Zr4AuAlN2 (P-6m2)

This crystal was derived from Zr4AuGaN2 (P-6m2) by replacing Ga by Al.

How was it computed?
The DFT code relaxed the cell in r2SCAN, with the DFT code's soft PAW datasets, plane waves to 500 eV, Gaussian smearing of 0.1 eV. A copy was also relaxed with the hybrid HSE06.

Computing times, on virtual CPUs of a shared AMD EPYC server
Method | k-points | One run
r2SCAN | 14×14×3 | 70 s on 1 CPU
r2SCAN+SOC | 14×14×3 | 2.5 min on 1 CPU
HSE06 | 11×11×3 | 69 s on 6 CPUs
One run is the wall time to compute the 8-atom cell from scratch, at fixed geometry with those k-points, plus any analysis of its bands, orbitals and charges, which differs between methods.

The resistivity is only the part that phonons cause in a perfect, ordered crystal, by the Boltzmann equation with harmonic phonons and no thermal expansion. In tests, half of 74 compounds measured 1.1 to 2 times r2SCAN's value, or 1.2 to 2.1 times PBEsol's, in part from their defects. A quarter measured more, carbides often several times as much, and a few about a third less than was computed. Spin-orbit coupling is left out, and can matter with Au: in tests with Ta, W, Re, Ir and Pt, leaving it out put the resistivity 4 to 36% low. The mean over directions is the inverse of the mean conductivity, and is near a polycrystal's value. HSE06 tends to make a metal's bands too wide and its moments too large, so a GGA is often nearer to measurement.

What does the calculation predict?
Formation energy (eV/atom): r2SCAN gives −1.212, HSE06 gives −1.180
Volume per atom (Å³): r2SCAN gives 16.46, HSE06 gives 16.31
Resistivity from phonons at 300 K (mean over directions), in μΩ cm: r2SCAN gives 37.6

It has no band gap in r2SCAN, and the states at the Fermi level are mainly Zr d. It has none in HSE06 either. PBEsol in a DFT program disagrees on the resistivity from phonons at 300 K (mean over directions), giving 51.4 μΩ cm.

What is known of its stability?
At 0 K, r2SCAN finds no imaginary vibration in a supercell of 400 atoms.

Where are the atoms?
data_Zr4AuAlN2
_symmetry_space_group_name_H-M 'P-6m2'
_symmetry_Int_Tables_number 187
_cell_length_a 3.277
_cell_length_b 3.277
_cell_length_c 14.161
_cell_angle_alpha 90
_cell_angle_beta 90
_cell_angle_gamma 120
loop_
_atom_site_label
_atom_site_fract_x
_atom_site_fract_y
_atom_site_fract_z
N1 0.3333 0.6667 0.2463
Al1 0 0 0.5
Zr1 0.6667 0.3333 0.337
Zr2 0 0 0.1589
Au1 0.6667 0.3333 0